Relaxed structures from a DFT study of Ca on Hf's site in HfO2 (P42/nmc)

They can include metastable forms and reference structures, such as a clean host or a free molecule. Learned potentials proposed many of the starting structures, and made any amorphous part.

A periodic cell (CaHf19O40, charge -2), relaxed in r2SCAN:
60
Lattice="3.5764 7.1528 -5.2019 3.5764 7.1528 5.2019 7.1528 -3.5764 -5.2019" pbc="T T T"
O 9.851 2.458 -8.144
O 8.167 4.487 -7.539
Hf 6.329 4.481 -6.487
Hf 9.884 4.506 -6.448
O 6.463 2.656 -5.606
O 9.643 2.704 -5.584
O 9.847 6.306 -5.524
O 13.511 9.766 -5.508
O 6.265 6.292 -5.448
O 8.046 8.041 -4.971
O 8.073 0.822 -4.902
O 8.018 4.534 -4.899
O 11.468 8.12 -4.923
O 4.686 4.422 -4.849
Hf 8.047 2.678 -3.963
Hf 11.591 6.305 -3.958
Hf 8.078 -0.951 -3.876
Hf 4.487 6.258 -3.935
Hf 8.033 6.307 -3.882
Hf 8.055 9.82 -3.948
Hf 11.64 9.837 -3.856
Hf 4.365 2.68 -3.822
O 6.252 2.612 -2.975
O 9.838 2.74 -2.958
O 9.836 10.096 -2.974
O 6.264 -0.704 -2.928
O 9.84 6.074 -2.917
O 6.253 6.166 -2.873
O 6.285 9.936 -2.877
O 2.576 2.693 -2.808
O 4.318 8.048 -2.458
O 8.226 8.069 -2.475
O 4.422 1 -2.316
O 8.08 0.97 -2.298
O 8.016 4.389 -2.3
O 11.52 8.041 -2.338
O 4.452 4.344 -2.243
O 8.074 11.772 -2.234
Hf 6.252 0.959 -1.369
Hf 9.84 4.394 -1.363
Hf 2.681 0.888 -1.278
Hf 2.625 4.457 -1.271
Hf 6.252 4.509 -1.322
Ca 6.27 8.055 -1.285
Hf 6.276 11.594 -1.336
Hf 9.803 7.995 -1.244
O 6.118 2.747 -0.337
O 9.818 6.197 -0.32
O 2.675 2.639 -0.246
O 6.269 6.108 -0.111
O 6.237 10.003 -0.109
O 0.892 0.886 0.246
O 8.159 4.404 0.27
O 4.359 8.032 0.321
O 8.159 8.068 0.309
O 4.253 4.517 0.354
Hf 8.081 6.221 1.25
Hf 4.576 6.259 1.381
O 6.367 6.244 2.392
O 4.514 7.925 2.9

A periodic cell (CaHf19O40), relaxed in r2SCAN:
60
Lattice="3.5764 7.1528 -5.2019 3.5764 7.1528 5.2019 7.1528 -3.5764 -5.2019" pbc="T T T"
O 10 2.902 -8.02
O 8.023 4.522 -7.636
Hf 6.188 4.442 -6.6
Hf 9.582 4.552 -6.406
O 6.624 2.645 -5.8
O 9.657 2.719 -5.479
O 6.197 6.192 -5.475
O 9.841 6.384 -5.42
O 13.579 9.759 -5.434
O 11.473 8.301 -5.05
O 8.077 0.846 -5.021
O 4.713 4.256 -4.982
O 8.069 4.575 -4.958
O 7.916 8.01 -5.013
O 4.714 8.011 -4.541
Hf 7.983 2.711 -4.031
Hf 4.566 6.063 -4.019
Hf 11.601 6.554 -4.004
Hf 8.048 9.817 -4.031
Hf 8.075 -0.834 -3.927
Hf 8.072 6.336 -3.866
Hf 4.303 2.604 -3.841
Hf 11.775 9.954 -3.825
O 9.852 10.185 -3.198
O 6.195 2.511 -3.104
O 9.727 2.664 -2.894
O 6.263 9.887 -2.87
O 6.336 -1.058 -2.843
O 2.532 2.535 -2.812
O 9.908 6.091 -2.841
O 6.253 6.245 -2.828
O 8.406 8.106 -2.584
O 11.665 8.132 -2.486
O 4.415 0.793 -2.4
O 7.994 0.86 -2.415
O 4.401 4.419 -2.424
O 7.94 4.403 -2.394
O 7.968 11.703 -2.35
Hf 6.211 0.97 -1.411
Hf 9.721 4.37 -1.387
Hf 6.163 11.614 -1.393
Hf 6.194 4.603 -1.302
Hf 9.932 7.914 -1.27
Ca 6.572 8.109 -1.334
Hf 2.653 0.857 -1.242
Hf 2.694 4.525 -1.239
O 4.434 8.009 -0.992
O 5.887 2.743 -0.548
O 2.692 2.705 -0.295
O 9.949 6.125 -0.272
O 6.331 6.177 -0.079
O 6.158 10.05 -0.092
O 8.111 4.399 0.15
O 4.321 4.566 0.223
O 8.283 8.055 0.229
O 4.385 8.09 0.488
Hf 8.025 6.222 1.273
Hf 4.488 6.196 1.446
O 6.282 6.2 2.38
O 4.434 7.733 3.078

A periodic cell (CaHf19O40, charge -1, atomic moments summing to 0.9 μB), relaxed in r2SCAN:
60
Lattice="3.5764 7.1528 -5.2019 3.5764 7.1528 5.2019 7.1528 -3.5764 -5.2019" pbc="T T T"
O 9.942 2.574 -8.04
O 8.213 4.521 -7.584
Hf 6.336 4.466 -6.569
Hf 9.835 4.492 -6.356
O 6.593 2.642 -5.768
O 9.661 2.685 -5.529
O 9.847 6.349 -5.5
O 6.217 6.23 -5.416
O 13.533 9.768 -5.419
O 8.082 0.841 -4.972
O 4.693 4.271 -4.963
O 7.965 8.011 -4.987
O 11.409 8.239 -4.979
O 8.066 4.558 -4.937
O 4.584 7.974 -4.461
Hf 8.012 2.703 -4.017
Hf 11.555 6.425 -4.018
Hf 8.089 9.825 -4.005
Hf 4.543 5.989 -3.933
Hf 8.03 6.316 -3.875
Hf 8.097 -0.818 -3.798
Hf 4.297 2.588 -3.819
Hf 11.752 9.883 -3.825
O 6.221 2.465 -3.118
O 9.875 10.226 -3.133
O 6.227 -0.623 -2.95
O 9.783 2.711 -2.919
O 9.846 6.034 -2.868
O 6.369 9.988 -2.863
O 2.498 2.605 -2.792
O 6.251 6.189 -2.81
O 8.331 8.09 -2.525
O 4.382 0.975 -2.359
O 4.441 4.337 -2.365
O 7.913 4.333 -2.357
O 11.556 8.078 -2.425
O 8.099 0.899 -2.337
O 4.348 8.292 -2.297
O 8.082 11.807 -2.281
Hf 6.254 0.965 -1.438
Hf 9.705 4.354 -1.391
Hf 6.303 11.616 -1.365
Hf 2.631 4.456 -1.256
Hf 6.194 4.57 -1.257
Ca 6.364 8.102 -1.307
Hf 2.72 0.862 -1.242
Hf 9.869 7.913 -1.234
O 5.927 2.74 -0.498
O 9.93 6.103 -0.28
O 2.637 2.641 -0.24
O 6.246 6.177 -0.076
O 6.163 10.04 -0.088
O 8.084 4.404 0.189
O 8.203 8.049 0.235
O 4.284 4.553 0.281
O 4.304 8.063 0.437
Hf 8.069 6.225 1.252
Hf 4.548 6.278 1.429
O 6.375 6.243 2.403
O 4.466 7.734 3.202

A periodic cell (CaHf19O40), relaxed in r2SCAN:
60
Lattice="3.5764 7.1528 -5.2019 3.5764 7.1528 5.2019 7.1528 -3.5764 -5.2019" pbc="T T T"
O 9.628 2.546 -8.054
O 8.05 4.51 -7.546
Hf 6.242 4.371 -6.53
Hf 9.844 4.427 -6.531
O 9.71 6.227 -5.564
O 6.266 2.586 -5.514
O 9.786 2.688 -5.485
O 6.256 6.3 -5.547
O 13.373 9.74 -5.485
O 8.055 8.057 -5.09
O 8.107 0.846 -4.899
O 4.589 4.448 -4.931
O 7.947 4.434 -4.939
O 11.455 7.981 -4.905
O 6.226 6.401 -4.061
Hf 8.012 -1.028 -3.987
Hf 4.542 2.592 -4.024
Hf 4.137 6.232 -3.965
Hf 8.308 6.245 -3.997
Hf 8.03 2.618 -3.947
Hf 11.79 6.23 -3.859
Hf 7.94 9.747 -3.928
Hf 11.479 9.769 -3.928
O 6.287 -0.788 -2.922
O 6.243 2.774 -2.872
O 9.776 2.955 -2.925
O 9.959 6.128 -2.893
O 6.193 9.897 -2.87
O 9.747 9.946 -2.868
O 2.843 2.805 -2.786
O 4.305 7.912 -2.557
O 8.139 7.928 -2.568
O 4.489 0.92 -2.455
O 8.063 1.081 -2.285
O 4.571 4.894 -2.254
O 7.891 4.87 -2.284
O 11.569 7.967 -2.299
O 7.985 11.747 -2.305
Hf 6.259 0.879 -1.359
Hf 2.77 0.983 -1.395
Hf 9.837 4.461 -1.382
Hf 2.682 4.496 -1.271
Hf 9.759 7.942 -1.347
Ca 6.215 8.033 -1.3
Hf 6.241 11.535 -1.306
Hf 6.24 4.434 -1.203
O 6.228 2.666 -0.253
O 9.839 6.225 -0.306
O 2.634 2.632 -0.249
O 6.224 6.113 -0.086
O 6.272 9.937 -0.105
O 0.754 0.833 0.116
O 8.118 7.984 0.209
O 4.332 4.419 0.308
O 8.117 4.391 0.266
O 4.361 8.066 0.263
Hf 8.013 6.201 1.282
Hf 4.497 6.274 1.297
O 6.273 6.253 2.431
O 4.587 8.097 2.813

A periodic cell (CaHf47O96, charge -2), relaxed in r2SCAN:
144
Lattice="0 -7.1528 10.4038 7.1528 -10.7293 0 7.1528 10.7293 0" pbc="T T T"
O 0.909 0.893 0.204
O 4.456 0.891 0.205
O 8.026 -6.273 0.298
O 4.464 -6.241 0.282
O 4.488 -2.663 0.286
O 8.062 -2.683 0.302
O 11.586 -2.684 0.299
O 8.063 0.91 0.295
O 11.591 0.904 0.293
O 4.474 4.468 0.296
O 8.034 4.494 0.28
O 8.026 8.064 0.286
Hf 8.028 -8.088 1.298
Hf 4.464 -4.451 1.298
Hf 8.052 -4.481 1.311
Hf 11.61 -4.477 1.321
Hf 0.881 -0.857 1.3
Hf 4.481 -0.856 1.299
Hf 8.059 -0.888 1.3
Hf 11.599 -0.891 1.302
Hf 4.477 2.642 1.293
Hf 8.048 2.709 1.294
Hf 11.605 2.7 1.292
Hf 8.044 6.281 1.302
O 6.231 -7.919 2.281
O 9.83 -7.945 2.281
O 6.251 -4.46 2.291
O 9.826 -4.475 2.323
O 2.678 -4.441 2.285
O 2.682 -0.969 2.279
O 6.276 -1 2.286
O 13.384 -1.009 2.275
O 9.829 -0.859 2.323
O 9.827 2.675 2.295
O 6.272 2.834 2.274
O 6.258 6.283 2.293
O 7.878 -9.83 2.715
O 4.63 0.914 2.715
O 4.431 -6.207 2.881
O 8.034 -6.22 2.915
O 0.889 -2.69 2.911
O 4.469 -2.697 2.904
O 8.069 -2.715 2.905
O 11.584 -2.72 2.903
O 8.018 0.905 2.879
O 11.633 0.907 2.88
O 4.469 4.53 2.915
O 8.071 4.531 2.878
Hf 6.254 -9.83 3.892
Hf 6.235 -6.251 3.886
Hf 9.829 -6.306 3.872
Hf 2.672 -6.194 3.914
Hf 6.263 -2.68 3.889
Hf 9.83 -2.741 3.938
Hf 13.399 -2.673 3.889
Hf 2.683 -2.611 3.877
Ca 2.677 0.908 3.885
Hf 6.249 0.892 3.897
Hf 9.826 0.892 3.912
Hf 6.27 4.474 3.889
O 6.089 -11.608 4.865
O 6.119 -8.047 4.874
O 9.825 -4.553 4.939
O 6.23 -4.464 4.893
O 13.405 -4.46 4.892
O 2.654 -4.381 4.912
O 6.347 -0.888 4.885
O 9.83 -0.926 4.889
O 6.404 2.678 4.859
O 9.803 2.723 4.871
O 9.824 -7.9 5.093
O 2.669 -1.013 5.089
O 7.881 -13.367 5.513
O 4.343 -9.823 5.506
O 7.896 -9.831 5.503
O 7.883 -6.274 5.511
O 11.773 -6.284 5.511
O 4.406 -6.216 5.476
O 4.573 -2.654 5.501
O 8.072 -2.716 5.504
O 11.563 -2.722 5.507
O 4.597 0.909 5.504
O 8.134 0.886 5.506
O 8.071 4.521 5.475
Hf 8.036 2.706 6.449
Hf 8.088 -11.597 6.528
Hf 8.07 -8.052 6.504
Hf 11.564 -8.053 6.525
Hf 4.46 -8.022 6.468
Hf 8.037 -4.5 6.506
Hf 11.622 -4.503 6.495
Hf 0.874 -4.428 6.477
Hf 4.466 -4.436 6.488
Hf 4.435 -0.872 6.499
Hf 8.04 -0.906 6.486
Hf 11.616 -0.902 6.468
O 6.244 -11.62 7.487
O 2.67 -8.028 7.489
O 6.245 -8.034 7.492
O 2.666 -4.456 7.494
O 6.246 -4.467 7.505
O 9.831 -4.474 7.512
O 13.405 -4.465 7.51
O 6.25 -0.896 7.498
O 9.827 -0.916 7.503
O 6.258 2.694 7.481
O 9.846 -11.569 7.595
O 9.811 -8.083 7.595
O 0.882 -6.253 8.047
O 4.463 -6.25 8.048
O 8.056 -13.389 8.101
O 4.457 -9.825 8.088
O 8.034 -9.846 8.108
O 11.599 -6.27 8.095
O 8.051 -6.248 8.097
O 4.451 -2.685 8.098
O 8.033 -2.684 8.097
O 11.624 -2.683 8.097
O 4.468 0.92 8.108
O 8.041 0.89 8.089
Hf 6.256 -13.407 9.101
Hf 2.671 -9.819 9.088
Hf 6.234 -9.831 9.095
Hf 9.827 -9.842 9.138
Hf 2.668 -6.263 9.06
Hf 6.236 -6.257 9.069
Hf 13.415 -6.261 9.065
Hf 9.822 -6.248 9.137
Hf 2.681 -2.689 9.133
Hf 6.246 -2.672 9.105
Hf 9.833 -2.655 9.082
Hf 6.263 0.903 9.094
O 6.243 -15.213 10.094
O 6.259 -11.617 10.094
O 2.675 -8.041 10.088
O 6.276 -8.031 10.094
O 9.823 -8.039 10.147
O 13.385 -8.031 10.09
O 2.685 -4.483 10.097
O 6.256 -4.478 10.094
O 9.828 -4.442 10.105
O 6.24 -0.881 10.096
O 9.832 -0.872 10.1
O 9.818 -11.641 10.155

A periodic cell (CaHf47O96), relaxed in r2SCAN:
144
Lattice="0 -7.1528 10.4038 7.1528 -10.7293 0 7.1528 10.7293 0" pbc="T T T"
O 0.842 0.887 0.142
O 4.501 0.894 0.139
O 4.431 -6.28 0.29
O 7.993 -6.282 0.346
O 4.488 -2.68 0.262
O 8.034 -2.703 0.296
O 11.616 -2.712 0.294
O 8.087 0.871 0.335
O 11.565 0.873 0.342
O 4.482 4.449 0.333
O 8.072 4.449 0.284
O 8.003 8.042 0.276
O 2.68 -0.827 1.114
Hf 4.425 -4.499 1.248
Hf 8.038 -8.132 1.259
Hf 0.591 -0.874 1.26
Hf 4.773 -0.868 1.26
Hf 8.148 -0.933 1.293
Hf 11.528 -0.939 1.288
Hf 4.491 2.607 1.263
Hf 8.055 2.665 1.34
Hf 11.632 2.667 1.349
Hf 8.1 6.221 1.257
Hf 7.998 -4.475 1.37
Hf 11.68 -4.48 1.368
O 6.294 -7.93 2.329
O 9.835 -7.859 2.299
O 9.839 -4.478 2.311
O 2.688 -4.286 2.329
O 6.138 -4.181 2.275
O 6.241 2.803 2.321
O 9.838 2.826 2.326
O 6.378 6.53 2.285
O 6.447 -0.918 2.372
O 13.226 -0.914 2.373
O 9.839 -0.848 2.393
O 7.936 -9.904 2.681
O 4.594 0.832 2.679
O 4.465 -6.144 2.879
O 8.088 -2.746 2.928
O 11.588 -2.739 2.927
O 1.014 -2.222 2.943
O 4.349 -2.214 2.937
O 8.07 1.03 2.935
O 11.611 1.038 2.94
O 8.068 4.597 2.88
O 7.97 -6.027 2.979
O 4.554 4.682 2.967
Hf 9.84 -6.216 3.788
Hf 6.28 -9.839 3.89
Hf 2.692 -6.277 3.915
Hf 13.448 -2.651 3.886
Hf 6.221 -2.65 3.884
Hf 6.25 0.894 3.89
Hf 6.204 -6.282 3.986
Hf 9.836 -2.759 3.96
Hf 2.684 -2.666 4.043
Hf 9.841 0.855 3.999
Ca 2.687 1.048 3.95
Hf 6.325 4.455 3.981
O 6.234 -11.596 4.939
O 6.096 -8.086 4.913
O 2.688 -4.468 4.948
O 6.119 -4.428 4.884
O 13.545 -4.424 4.896
O 9.826 -0.974 4.945
O 6.287 -0.863 4.938
O 6.426 2.649 4.912
O 9.837 -4.555 4.998
O 2.687 -0.908 5.041
O 9.841 2.692 4.95
O 9.834 -7.738 5.124
O 4.364 -9.88 5.539
O 7.954 -9.756 5.494
O 4.444 -6.264 5.483
O 0.9 -2.657 5.517
O 4.483 -2.653 5.51
O 8.018 -2.729 5.504
O 11.657 -2.725 5.503
O 8.158 0.855 5.541
O 4.576 0.977 5.491
O 8.08 4.467 5.479
O 7.755 -6.244 5.585
O 11.911 -6.243 5.575
Hf 8.106 -11.551 6.468
Hf 4.49 -8.066 6.498
Hf 0.889 -4.465 6.487
Hf 4.508 -4.463 6.48
Hf 8.065 -4.484 6.54
Hf 11.639 -4.48 6.539
Hf 8.042 -0.935 6.516
Hf 11.671 -0.934 6.521
Hf 4.45 -0.821 6.464
Hf 8.051 2.669 6.498
Hf 8.099 -8.008 6.552
Hf 11.596 -8.005 6.551
O 6.307 -11.643 7.529
O 6.268 -8.04 7.548
O 2.699 -4.534 7.515
O 6.278 -4.476 7.536
O 13.421 -4.481 7.541
O 6.244 -0.913 7.531
O 9.851 -0.873 7.541
O 6.275 2.694 7.543
O 9.854 -11.607 7.583
O 2.695 -8.071 7.597
O 9.847 -8.093 7.627
O 9.85 -4.445 7.56
O 0.897 -6.25 8.018
O 4.496 -6.252 8.015
O 8.087 -13.478 8.127
O 4.507 -9.87 8.088
O 8.064 -9.854 8.099
O 8.09 -6.261 8.131
O 11.604 -6.266 8.132
O 4.462 -2.743 8.119
O 8.056 -2.673 8.102
O 11.644 -2.676 8.107
O 4.483 0.879 8.099
O 8.041 0.857 8.098
Hf 2.704 -9.949 9.033
Hf 2.701 -6.146 8.977
Hf 6.304 -13.441 9.116
Hf 6.278 -9.887 9.111
Hf 9.851 -9.893 9.116
Hf 6.248 -6.262 9.064
Hf 13.449 -6.263 9.061
Hf 9.851 -2.751 9.114
Hf 2.704 -2.662 9.145
Hf 6.251 -2.708 9.104
Hf 6.273 0.835 9.11
Hf 9.847 -6.288 9.18
O 2.672 -8.035 10.038
O 6.21 -15.232 10.13
O 6.247 -11.661 10.122
O 6.285 -8.051 10.147
O 13.37 -8.057 10.148
O 2.669 -4.478 10.13
O 6.29 -4.495 10.126
O 9.826 -4.497 10.148
O 6.252 -0.938 10.129
O 9.829 -0.927 10.125
O 9.815 -11.649 10.163
O 9.833 -8.097 10.184

A periodic cell (CaHf47O96, charge -1, atomic moments summing to 0.9 μB), relaxed in r2SCAN:
144
Lattice="0 -7.1528 10.4038 7.1528 -10.7293 0 7.1528 10.7293 0" pbc="T T T"
O 4.379 0.867 0.199
O 4.471 -6.239 0.289
O 8.013 -6.187 0.287
O 8.068 -2.667 0.282
O 11.589 -2.686 0.307
O 4.4 -2.638 0.283
O 8.053 0.904 0.288
O 11.638 0.904 0.291
O 4.398 4.415 0.307
O 8.008 4.456 0.296
O 7.983 7.965 0.286
O 7.894 -9.842 0.595
Hf 11.619 -4.504 1.308
Hf 4.466 -4.445 1.303
Hf 8.062 -4.419 1.328
Hf 0.897 -1.026 1.335
Hf 4.502 -0.869 1.335
Hf 8.076 -0.89 1.308
Hf 11.615 -0.906 1.312
Hf 4.495 2.612 1.307
Hf 8.057 2.679 1.319
Hf 11.606 2.708 1.306
Hf 8.052 6.205 1.333
Hf 8.044 -7.934 1.353
O 6.21 -7.888 2.3
O 9.874 -7.928 2.313
O 6.267 -4.451 2.3
O 9.829 -4.477 2.335
O 2.675 -4.398 2.302
O 2.703 -0.98 2.307
O 6.299 -1.012 2.291
O 13.38 -0.949 2.322
O 9.833 -0.842 2.329
O 9.823 2.72 2.316
O 6.277 2.844 2.292
O 6.263 6.32 2.304
O 4.667 0.898 2.714
O 7.898 -9.773 2.789
O 8.047 -6.268 2.907
O 4.426 -6.168 2.892
O 4.494 -2.689 2.911
O 8.092 -2.712 2.897
O 11.587 -2.695 2.901
O 0.89 -2.628 2.916
O 8.028 0.922 2.878
O 11.608 0.931 2.879
O 4.494 4.565 2.929
O 8.075 4.561 2.936
Hf 6.188 -9.865 3.923
Hf 6.228 -6.271 3.901
Hf 9.854 -6.32 3.88
Hf 9.844 -2.761 3.949
Hf 6.283 -2.689 3.903
Hf 13.389 -2.699 3.904
Hf 2.702 -2.624 3.886
Ca 2.726 0.893 3.898
Hf 6.27 0.883 3.927
Hf 9.822 0.874 3.932
Hf 6.266 4.461 3.929
Hf 2.692 -6.213 3.96
O 6.112 -11.636 4.9
O 6.115 -8.066 4.883
O 6.269 -4.473 4.901
O 13.446 -4.475 4.917
O 2.687 -4.383 4.941
O 6.414 -0.894 4.886
O 9.85 -0.942 4.901
O 6.429 2.665 4.888
O 9.859 2.702 4.898
O 9.826 -4.57 4.95
O 9.847 -7.914 5.105
O 2.69 -1.025 5.107
O 4.39 -9.856 5.503
O 7.913 -9.85 5.474
O 7.888 -6.303 5.509
O 11.788 -6.3 5.519
O 4.44 -6.221 5.478
O 0.756 -2.658 5.518
O 4.617 -2.653 5.507
O 8.093 -2.732 5.508
O 11.588 -2.75 5.504
O 4.619 0.887 5.505
O 8.167 0.877 5.519
O 8.111 4.492 5.597
Hf 8.084 -11.613 6.517
Hf 8.08 -8.081 6.497
Hf 11.567 -8.071 6.536
Hf 4.467 -8.039 6.463
Hf 8.036 -4.521 6.493
Hf 11.624 -4.522 6.518
Hf 0.871 -4.418 6.527
Hf 4.471 -4.434 6.49
Hf 4.416 -0.885 6.528
Hf 8.04 -0.929 6.496
Hf 11.618 -0.931 6.484
Hf 8.029 2.661 6.519
O 6.252 -11.649 7.504
O 6.259 -8.087 7.493
O 2.685 -8.022 7.517
O 2.685 -4.543 7.519
O 6.257 -4.471 7.517
O 9.825 -4.495 7.526
O 13.398 -4.53 7.531
O 6.247 -0.936 7.505
O 9.832 -0.942 7.516
O 6.243 2.681 7.51
O 9.825 -11.605 7.612
O 9.813 -8.125 7.6
O 4.512 -6.291 8.034
O 8.054 -13.456 8.102
O 8.034 -9.869 8.096
O 4.443 -9.844 8.088
O 8.054 -6.276 8.09
O 11.572 -6.296 8.094
O 4.427 -2.723 8.103
O 8.035 -2.694 8.111
O 11.629 -2.716 8.097
O 4.463 0.877 8.105
O 8.034 0.876 8.095
O 0.867 -6.29 8.302
Hf 6.252 -13.385 9.119
Hf 2.668 -9.832 9.114
Hf 6.232 -9.816 9.069
Hf 9.827 -9.841 9.137
Hf 2.75 -6.275 9.05
Hf 6.266 -6.273 9.07
Hf 13.335 -6.261 9.138
Hf 9.811 -6.248 9.14
Hf 6.24 -2.71 9.09
Hf 9.838 -2.672 9.084
Hf 6.25 0.868 9.113
Hf 2.667 -2.701 9.168
O 6.269 -15.181 10.112
O 6.206 -11.581 10.104
O 13.398 -8.077 10.115
O 2.501 -8.036 10.109
O 6.254 -8.036 10.105
O 2.533 -4.518 10.127
O 6.213 -4.51 10.107
O 9.839 -4.459 10.124
O 6.154 -0.936 10.101
O 9.827 -0.904 10.111
O 9.841 -11.634 10.16
O 9.834 -8.034 10.151

A periodic cell (CaHf19O40, charge -1, atomic moments summing to 0.9 μB), relaxed in r2SCAN:
60
Lattice="3.5764 7.1528 -5.2019 3.5764 7.1528 5.2019 7.1528 -3.5764 -5.2019" pbc="T T T"
O 9.772 2.583 -8.047
O 8.126 4.614 -7.496
Hf 9.878 4.576 -6.461
Hf 6.342 4.458 -6.434
O 6.472 6.34 -5.691
O 6.433 2.678 -5.479
O 9.846 2.785 -5.473
O 9.744 6.356 -5.495
O 13.51 9.798 -5.428
O 8.065 8.202 -4.98
O 4.738 4.522 -4.863
O 8.169 0.938 -4.816
O 8.031 4.519 -4.831
O 11.418 8.13 -4.83
Hf 8.058 6.396 -3.973
Hf 8.123 -0.915 -3.913
Hf 4.38 2.742 -3.889
Hf 4.402 6.303 -3.85
Hf 11.615 6.35 -3.875
Hf 8.097 9.927 -3.867
Hf 11.621 9.918 -3.895
Hf 7.993 2.734 -3.826
O 6.268 6.176 -2.95
O 6.369 -0.677 -2.865
O 6.178 2.696 -2.864
O 9.829 2.751 -2.864
O 9.817 6.077 -2.9
O 6.293 10.01 -2.859
O 2.642 2.671 -2.8
O 9.887 10.015 -2.842
O 4.328 8.06 -2.47
O 8.226 8.083 -2.496
O 4.437 0.89 -2.358
O 4.389 4.471 -2.303
O 11.57 7.981 -2.261
O 8.12 11.749 -2.279
O 8.064 1.096 -2.199
O 8.016 4.339 -2.202
Hf 6.187 4.509 -1.378
Hf 2.694 1.024 -1.289
Hf 6.244 1.01 -1.292
Hf 9.84 4.453 -1.313
Hf 9.804 8.078 -1.271
Ca 6.28 8.156 -1.298
Hf 6.312 11.682 -1.346
Hf 2.614 4.552 -1.212
O 9.938 6.29 -0.288
O 2.651 2.732 -0.233
O 6.254 2.839 -0.24
O 6.335 6.166 -0.198
O 6.279 10.112 -0.087
O 0.982 0.885 0.245
O 4.36 4.542 0.296
O 8.327 4.508 0.35
O 8.182 8.131 0.262
O 4.392 8.161 0.278
Hf 8.234 6.345 1.276
Hf 4.367 6.371 1.268
O 6.305 6.246 1.964
O 4.532 7.932 2.885

A periodic cell (CaHf19O40), relaxed in HSE06:
60
Lattice="3.5764 7.1528 -5.2019 3.5764 7.1528 5.2019 7.1528 -3.5764 -5.2019" pbc="T T T"
O 9.632 2.56 -8.032
O 8.049 4.507 -7.565
Hf 6.245 4.378 -6.534
Hf 9.848 4.428 -6.536
O 6.268 2.588 -5.498
O 9.792 2.689 -5.465
O 9.727 6.225 -5.543
O 6.255 6.305 -5.515
O 13.359 9.738 -5.466
O 8.059 8.054 -5.105
O 4.587 4.449 -4.951
O 7.947 4.436 -4.958
O 8.104 0.847 -4.917
O 11.459 7.983 -4.922
O 6.224 6.409 -4.078
Hf 8.016 -1.03 -3.985
Hf 4.541 2.595 -4.025
Hf 4.134 6.233 -3.96
Hf 8.308 6.244 -3.99
Hf 8.028 2.619 -3.95
Hf 11.785 6.231 -3.861
Hf 7.941 9.744 -3.928
Hf 11.482 9.772 -3.924
O 6.293 -0.8 -2.897
O 6.242 2.775 -2.854
O 9.771 2.952 -2.908
O 9.955 6.13 -2.871
O 6.196 9.896 -2.856
O 9.745 9.937 -2.851
O 2.841 2.805 -2.775
O 4.323 7.911 -2.562
O 8.129 7.928 -2.572
O 4.49 0.913 -2.473
O 8.065 1.072 -2.304
O 4.571 4.892 -2.268
O 7.886 4.867 -2.299
O 11.569 7.971 -2.318
O 7.984 11.748 -2.324
Hf 6.261 0.876 -1.357
Hf 2.768 0.978 -1.403
Hf 9.83 4.461 -1.373
Hf 2.681 4.493 -1.269
Hf 9.76 7.947 -1.346
Ca 6.216 8.041 -1.294
Hf 6.244 11.536 -1.308
Hf 6.236 4.426 -1.2
O 9.832 6.231 -0.283
O 2.63 2.625 -0.234
O 6.228 2.664 -0.234
O 6.224 6.123 -0.086
O 6.274 9.932 -0.097
O 0.751 0.832 0.103
O 8.113 4.393 0.247
O 8.113 7.99 0.194
O 4.362 8.067 0.245
O 4.334 4.417 0.29
Hf 8.018 6.204 1.281
Hf 4.495 6.274 1.296
O 6.275 6.251 2.442
O 4.584 8.092 2.793

A periodic cell (CaHf19O40, charge -1, net moment 1 μB), relaxed in HSE06:
60
Lattice="3.5764 7.1528 -5.2019 3.5764 7.1528 5.2019 7.1528 -3.5764 -5.2019" pbc="T T T"
O 9.933 2.571 -8.016
O 8.22 4.52 -7.602
Hf 6.334 4.467 -6.571
Hf 9.848 4.489 -6.364
O 6.585 2.64 -5.753
O 9.671 2.691 -5.509
O 9.851 6.344 -5.486
O 6.207 6.234 -5.4
O 13.538 9.764 -5.407
O 8.076 0.842 -4.987
O 4.686 4.271 -4.982
O 8.071 4.564 -4.963
O 7.975 8.009 -5.004
O 11.424 8.236 -4.999
O 4.554 7.973 -4.432
Hf 8.01 2.71 -4.019
Hf 11.557 6.426 -4.019
Hf 8.088 9.822 -4.002
Hf 4.538 5.983 -3.927
Hf 8.025 6.318 -3.873
Hf 8.1 -0.814 -3.793
Hf 4.296 2.588 -3.82
Hf 11.755 9.879 -3.825
O 6.221 2.477 -3.101
O 9.879 10.216 -3.119
O 6.227 -0.627 -2.934
O 9.781 2.709 -2.904
O 9.843 6.041 -2.856
O 2.504 2.611 -2.775
O 6.248 6.196 -2.795
O 6.372 9.98 -2.845
O 8.308 8.088 -2.533
O 8.104 0.898 -2.353
O 4.38 0.972 -2.372
O 4.443 4.337 -2.379
O 7.915 4.346 -2.379
O 11.551 8.081 -2.436
O 4.368 8.273 -2.326
O 8.082 11.804 -2.297
Hf 6.257 0.963 -1.438
Hf 9.702 4.358 -1.393
Hf 6.309 11.609 -1.369
Hf 2.63 4.457 -1.25
Hf 6.199 4.575 -1.257
Ca 6.352 8.096 -1.305
Hf 2.724 0.864 -1.247
Hf 9.86 7.915 -1.238
O 5.936 2.744 -0.483
O 9.92 6.113 -0.266
O 2.629 2.638 -0.221
O 6.252 6.184 -0.068
O 6.166 10.023 -0.084
O 8.075 4.4 0.171
O 8.195 8.05 0.221
O 4.288 4.555 0.263
O 4.315 8.066 0.422
Hf 8.074 6.22 1.251
Hf 4.552 6.28 1.431
O 6.381 6.247 2.417
O 4.466 7.745 3.186
